Relaxed structures: Si2CO6

The amount of N in Si2CO6 was varied, by putting it in place of one O atom (site 1 of 3) in cells of 36 and 9 atoms. In each cell the atoms and the lattice relaxed.

N substituting for O (site 1 of 3) in Si2CO6 (C2), 4.17% N, spin-polarized, relaxed in LDA (VASP):
36
Lattice="-0.069 -4.8273 -5.0359 0.0361 -4.8168 5.0261 -7.5025 -0.0259 -0.0815" pbc="T T T"
O -4.067 -4.138 -3.621
O -6.432 -3.315 -2.864
O -2.735 -5.806 -2.85
C -7.527 -2.519 -2.601
C -3.813 -4.992 -2.542
O -4.912 -5.814 -2.322
O -1.095 -3.307 -2.236
O -7.268 -6.608 -1.504
O -7.255 -1.701 -1.521
N -3.575 -4.161 -1.45
Si -5.839 -5.997 -0.984
Si -5.815 -1.152 -0.964
Si -2.08 -8.382 -0.933
Si -2.068 -3.53 -0.941
O -6.132 -9.437 -0.166
O -2.389 -7.011 -0.155
O -6.158 -4.639 -0.186
O -2.348 -2.159 -0.16
O -5.147 -7.025 0.048
O -5.163 -2.215 0.048
O -1.415 -9.405 0.12
O -1.423 -4.599 0.081
Si -5.471 -8.376 0.845
Si -5.454 -3.591 0.817
Si -1.716 -5.967 0.868
Si -1.688 -1.14 0.892
O -0.274 -6.536 1.399
O -4.02 -4.151 1.382
O -0.257 -1.731 1.428
O -6.399 -3.368 2.137
O -2.653 -5.748 2.187
C -7.478 -2.567 2.429
C -3.735 -4.943 2.475
O -4.818 -5.743 2.762
O -1.063 -3.344 2.79
O -3.443 -4.148 3.568

N substituting for O (site 1 of 3) in Si2CO6 (C2), 16.7% N, spin-polarized, relaxed in LDA (VASP):
9
Lattice="-3.7602 2.3902 -0.038 -3.8322 -2.5044 -0.0587 0.0628 0.0225 4.9788" pbc="T T T"
O -1.433 0.204 0.091
Si -5.481 1.21 0.809
O -4.032 0.668 1.384
O -2.682 -0.991 2.154
C -3.76 -0.178 2.464
O -4.849 -1.012 2.69
N -3.509 0.66 3.55
Si -2 1.306 4.045
O -6.1 0.167 4.794
